Relaxed structures: Cd2OSe

The amount of Te in Cd2OSe was varied, by putting it in place of one Se atom in cells of 32 and 16 atoms. In each cell the atoms and the lattice relaxed.

Cd2OSe (Pnma), relaxed in r2SCAN+D4+SOC:
{"group": "Pnma", "cell": {"a": 5.999, "b": 3.803, "c": 14.034}, "sites": [["Cd", "4c", 0.1393, 0.25, 0.8098], ["Cd", "4c", 0.2143, 0.75, 0.5867], ["O", "4c", 0.2233, 0.75, 0.1694], ["Se", "4c", 0.2383, 0.25, 0.4299]]}

Cd2OSe (Pnma), relaxed in HISS:
{"group": "Pnma", "cell": {"a": 6.139, "b": 3.791, "c": 13.846}, "sites": [["Cd", "4c", 0.1291, 0.25, 0.8129], ["Cd", "4c", 0.2004, 0.75, 0.5907], ["O", "4c", 0.2243, 0.75, 0.1726], ["Se", "4c", 0.234, 0.25, 0.4298]]}

Te substituting for Se in Cd2OSe (Pnma), 12.5% Te, relaxed in r2SCAN:
32
Lattice="-6.1471 3.8281 -0.0041 6.1471 3.8281 0.0041 -0.0097 -3.8281 -14.0441" pbc="T T T"
Te -1.573 0.957 -13.112
Se 4.516 0.957 -12.984
Cd -4.446 0.957 -12.839
Cd 1.792 0.957 -12.771
O 1.383 -0.972 -11.632
O 1.383 2.886 -11.632
Cd -0.777 -1.027 -11.277
Cd -0.777 2.941 -11.277
Cd 2.273 -0.977 -9.673
Cd 2.273 2.891 -9.673
O -1.706 -0.957 -9.354
O -1.706 2.871 -9.354
Cd -1.255 0.957 -8.228
Cd 4.828 0.957 -8.19
Se -4.739 0.957 -8.017
Se 1.466 0.957 -8.025
Se -1.445 2.856 -6.025
Se 4.702 2.886 -6.021
Cd -4.879 2.866 -5.801
Cd 1.268 2.876 -5.797
O 1.68 0.957 -4.654
O 1.692 4.785 -4.64
Cd -2.282 0.957 -4.369
Cd -2.288 4.785 -4.412
Cd 0.84 0.957 -2.672
Cd 0.78 4.785 -2.686
O -1.397 4.785 -2.466
O -1.356 0.957 -2.419
Cd -1.83 2.853 -1.331
Cd 4.317 2.89 -1.327
Se -4.52 2.856 -1.027
Se 1.628 2.886 -1.023

Te substituting for Se in Cd2OSe (Pnma), 12.5% Te, relaxed in PBEsol:
32
Lattice="-6.0917 3.7805 -0.0015 6.0917 3.7805 0.0015 -0.0037 -3.7805 -14.0442" pbc="T T T"
Te -1.524 0.945 -13.184
Se 4.498 0.945 -13.041
Cd -4.355 0.945 -12.802
Cd 1.815 0.945 -12.743
O 1.38 -0.959 -11.603
O 1.38 2.849 -11.603
Cd -0.785 -1.014 -11.306
Cd -0.785 2.904 -11.306
Cd 2.229 -0.971 -9.631
Cd 2.229 2.862 -9.631
O -1.687 -0.94 -9.385
O -1.687 2.83 -9.385
Cd -1.199 0.945 -8.253
Cd 4.807 0.945 -8.217
Se -4.693 0.945 -7.955
Se 1.481 0.945 -7.965
Se -1.44 2.817 -6.082
Se 4.652 2.853 -6.081
Cd -4.863 2.83 -5.769
Cd 1.229 2.84 -5.767
O 1.664 0.945 -4.621
O 1.676 4.726 -4.605
Cd -2.244 4.726 -4.458
Cd -2.238 0.945 -4.409
Cd 0.79 4.726 -2.651
Cd 0.86 0.945 -2.635
O -1.341 0.945 -2.451
O -1.391 4.726 -2.499
Cd -1.856 2.814 -1.377
Cd 4.236 2.856 -1.375
Se -4.494 2.818 -0.96
Se 1.598 2.852 -0.959

Te substituting for Se in Cd2OSe (Pnma), 12.5% Te, relaxed in r2SCAN+D4+SOC:
32
Lattice="-6.078 3.8196 -0.0039 6.078 3.8196 0.0039 -0.0092 -3.8196 -14.0377" pbc="T T T"
Te -1.571 0.955 -13.093
Se 4.493 0.955 -12.991
Cd -4.442 0.955 -12.852
Cd 1.765 0.955 -12.781
O 1.37 -0.964 -11.639
O 1.37 2.874 -11.639
Cd -0.783 -1.02 -11.264
Cd -0.783 2.93 -11.264
Cd 2.231 -0.977 -9.678
Cd 2.231 2.887 -9.678
O -1.685 -0.955 -9.339
O -1.685 2.865 -9.339
Cd -1.261 0.955 -8.211
Cd 4.75 0.955 -8.171
Se -4.679 0.955 -8.015
Se 1.461 0.955 -8.02
Se -1.436 2.849 -6.021
Se 4.642 2.88 -6.017
Cd -4.8 2.86 -5.813
Cd 1.278 2.869 -5.809
O 1.661 0.955 -4.662
O 1.673 4.775 -4.649
Cd -2.238 0.955 -4.356
Cd -2.244 4.775 -4.401
Cd 0.851 0.955 -2.678
Cd 0.786 4.775 -2.695
O -1.338 0.955 -2.407
O -1.385 4.775 -2.449
Cd -1.788 2.846 -1.313
Cd 4.29 2.884 -1.309
Se -4.479 2.847 -1.025
Se 1.599 2.882 -1.021

Te substituting for Se in Cd2OSe (Pnma), 12.5% Te, relaxed in HSE06:
32
Lattice="-6.1781 3.8389 -0.0058 6.1781 3.8389 0.0058 -0.0136 -3.8389 -14.0073" pbc="T T T"
Te -1.487 0.96 -13.138
Se 4.404 0.96 -12.934
Cd -4.329 0.96 -12.75
Cd 1.745 0.96 -12.688
O 1.372 -1.017 -11.563
O 1.372 2.937 -11.563
Cd -0.807 -1.065 -11.311
Cd -0.807 2.984 -11.311
Cd 2.28 -0.986 -9.612
Cd 2.28 2.905 -9.612
O -1.72 -0.956 -9.367
O -1.72 2.875 -9.367
Cd -1.217 0.96 -8.267
Cd 4.885 0.96 -8.216
Se -4.777 0.96 -7.963
Se 1.47 0.96 -7.996
Se -1.446 2.86 -6.029
Se 4.732 2.898 -6.024
Cd -4.944 2.87 -5.739
Cd 1.234 2.888 -5.733
O 1.695 0.96 -4.621
O 1.704 4.799 -4.586
Cd -2.295 0.96 -4.385
Cd -2.297 4.799 -4.435
Cd 0.846 0.96 -2.631
Cd 0.783 4.799 -2.623
O -1.396 4.799 -2.495
O -1.358 0.96 -2.438
Cd -1.864 2.856 -1.346
Cd 4.314 2.902 -1.341
Se -4.524 2.877 -1.017
Se 1.654 2.881 -1.012

Te substituting for Se in Cd2OSe (Pnma), 12.5% Te, relaxed in HISS:
32
Lattice="-6.1535 3.8184 -0.0076 6.1535 3.8184 0.0076 -0.0179 -3.8184 -13.9312" pbc="T T T"
Te -1.519 0.955 -13.055
Se 4.418 0.955 -12.856
Cd -4.337 0.955 -12.676
Cd 1.768 0.955 -12.613
O 1.369 -0.998 -11.499
O 1.369 2.907 -11.499
Cd -0.796 -1.043 -11.248
Cd -0.796 2.952 -11.248
Cd 2.277 -0.975 -9.561
Cd 2.277 2.885 -9.561
O -1.712 -0.952 -9.318
O -1.712 2.861 -9.318
Cd -1.22 0.955 -8.224
Cd 4.873 0.955 -8.179
Se 1.453 0.955 -7.957
Se -4.755 0.955 -7.937
Se -1.442 2.847 -5.987
Se 4.711 2.88 -5.98
Cd -4.93 2.856 -5.702
Cd 1.224 2.871 -5.695
O 1.681 0.955 -4.589
O 1.693 4.773 -4.564
Cd -2.294 0.955 -4.361
Cd -2.301 4.773 -4.409
Cd 0.827 0.955 -2.614
Cd 0.771 4.773 -2.615
O -1.395 4.773 -2.485
O -1.361 0.955 -2.426
Cd -1.86 2.844 -1.345
Cd 4.293 2.883 -1.337
Se -4.508 2.857 -1.023
Se 1.645 2.871 -1.016

Te substituting for Se in Cd2OSe (Pnma), 25% Te, relaxed in r2SCAN:
16
Lattice="0 -3.8543 0 -6.1814 0 -0.0131 -0.0307 0 -14.0722" pbc="T T T"
Te -1.607 -2.891 -13.093
Cd -4.491 -2.891 -12.834
O -4.791 -0.964 -11.65
Cd -0.751 -0.964 -11.214
Cd -3.886 -0.964 -9.694
O -1.729 -0.964 -9.322
Cd -1.307 -2.891 -8.192
Se -4.755 -2.891 -8.056
Se -1.453 -0.964 -6.024
Cd -4.919 -0.964 -5.823
O -4.5 -2.891 -4.686
Cd -2.327 -2.891 -4.421
Cd -5.379 -2.891 -2.709
O -1.389 -2.891 -2.486
Cd -1.867 -0.964 -1.408
Se -4.544 -0.964 -1.073

Te substituting for Se in Cd2OSe (Pnma), 25% Te, relaxed in PBEsol:
16
Lattice="0 -3.7999 0 -6.1223 0 -0.0094 -0.022 0 -14.0936" pbc="T T T"
Te -1.557 -2.85 -13.184
Cd -4.401 -2.85 -12.818
O -4.734 -0.95 -11.631
Cd -0.762 -0.95 -11.263
Cd -3.879 -0.95 -9.658
O -1.709 -0.95 -9.37
Cd -1.256 -2.85 -8.233
Se -4.689 -2.85 -7.996
Se -1.446 -0.95 -6.097
Cd -4.899 -0.95 -5.793
O -4.456 -2.85 -4.649
Cd -2.277 -2.85 -4.473
Cd -5.302 -2.85 -2.67
O -1.376 -2.85 -2.524
Cd -1.897 -0.95 -1.463
Se -4.517 -0.95 -1

Te substituting for Se in Cd2OSe (Pnma), 25% Te, relaxed in r2SCAN+D4+SOC:
16
Lattice="0 -3.8399 0 -6.1357 0 -0.012 -0.0281 0 -14.0432" pbc="T T T"
Te -1.594 -2.88 -13.063
Cd -4.475 -2.88 -12.824
O -4.75 -0.96 -11.635
Cd -0.745 -0.96 -11.18
Cd -3.86 -0.96 -9.682
O -1.712 -0.96 -9.293
Cd -1.311 -2.88 -8.16
Se -4.714 -2.88 -8.04
Se -1.444 -0.96 -6.009
Cd -4.866 -0.96 -5.826
O -4.468 -2.88 -4.684
Cd -2.303 -2.88 -4.403
Cd -5.332 -2.88 -2.711
O -1.379 -2.88 -2.47
Cd -1.842 -0.96 -1.392
Se -4.517 -0.96 -1.069

Te substituting for Se in Cd2OSe (Pnma), 25% Te, relaxed in HSE06:
16
Lattice="0 -3.8427 0 -6.2301 0 -0.016 -0.0375 0 -14.101" pbc="T T T"
Te -1.619 -2.882 -13.168
Cd -4.461 -2.882 -12.791
O -4.83 -0.961 -11.624
Cd -0.759 -0.961 -11.287
Cd -3.917 -0.961 -9.663
O -1.742 -0.961 -9.393
Cd -1.267 -2.882 -8.267
Se -4.8 -2.882 -8.04
Se -1.462 -0.961 -6.073
Cd -5.016 -0.961 -5.77
O -4.54 -2.882 -4.646
Cd -2.357 -2.882 -4.481
Cd -5.439 -2.882 -2.668
O -1.41 -2.882 -2.541
Cd -1.942 -0.961 -1.48
Se -4.579 -0.961 -1.044
